Relaxed structures: SrCaTiSnO6

Biaxial strain was applied to SrCaTiSnO6 in the (100) plane. Positive strain is tensile. The atoms and the rest of the lattice relaxed, so that the only stress is the imposed one.

SrCaTiSnO6 (I-4), -0.5% biaxial strain in the (100) plane, relaxed in PBE (GPAW):
{"group": "C2", "cell": {"a": 7.884, "b": 8.029, "c": 5.552, "beta": 134.72}, "sites": [["Ca", "2a", 0, 0.4997, 0], ["O", "2b", 0, 0.0059, 0.5], ["O", "2b", 0, 0.4942, 0.5], ["O", "4c", 0.1881, 0.2607, 0.3875], ["O", "4c", 0.2002, 0.7394, 0.0123], ["Sn", "2b", 0, 0.75, 0.5], ["Sr", "2a", 0, 0.0002, 0], ["Ti", "2b", 0, 0.25, 0.5]]}

SrCaTiSnO6 (I-4), -1% biaxial strain in the (100) plane, relaxed in PBE (GPAW):
{"group": "C2", "cell": {"a": 7.877, "b": 7.988, "c": 5.524, "beta": 134.45}, "sites": [["Ca", "2a", 0, 0.4994, 0], ["O", "2b", 0, 0.0059, 0.5], ["O", "2b", 0, 0.4942, 0.5], ["O", "4c", 0.1884, 0.2607, 0.3874], ["O", "4c", 0.2006, 0.7393, 0.0128], ["Sn", "2b", 0, 0.75, 0.5], ["Sr", "2a", 0, 0.0004, 0], ["Ti", "2b", 0, 0.25, 0.5]]}

SrCaTiSnO6 (I-4), -1.5% biaxial strain in the (100) plane, relaxed in PBE (GPAW):
{"group": "C2", "cell": {"a": 7.871, "b": 7.948, "c": 5.496, "beta": 134.16}, "sites": [["Ca", "2a", 0, 0.4991, 0], ["O", "2b", 0, 0.006, 0.5], ["O", "2b", 0, 0.4941, 0.5], ["O", "4c", 0.1887, 0.2608, 0.3873], ["O", "4c", 0.2011, 0.7393, 0.0132], ["Sn", "2b", 0, 0.75, 0.5], ["Sr", "2a", 0, 0.0006, 0], ["Ti", "2b", 0, 0.25, 0.5]]}

SrCaTiSnO6 (I-4), -1.5% biaxial strain in the (100) plane, other dimensions held, relaxed in PBE (GPAW):
{"group": "C2", "cell": {"a": 7.832, "b": 7.948, "c": 5.496, "beta": 134.57}, "sites": [["Ca", "2a", 0, 0.4996, 0], ["O", "2b", 0, 0.0058, 0.5], ["O", "2b", 0, 0.4942, 0.5], ["O", "4c", 0.1874, 0.2609, 0.3855], ["O", "4c", 0.1995, 0.7391, 0.0127], ["Sn", "2b", 0, 0.75, 0.5], ["Sr", "2a", 0, 0.0003, 0], ["Ti", "2b", 0, 0.25, 0.5]]}
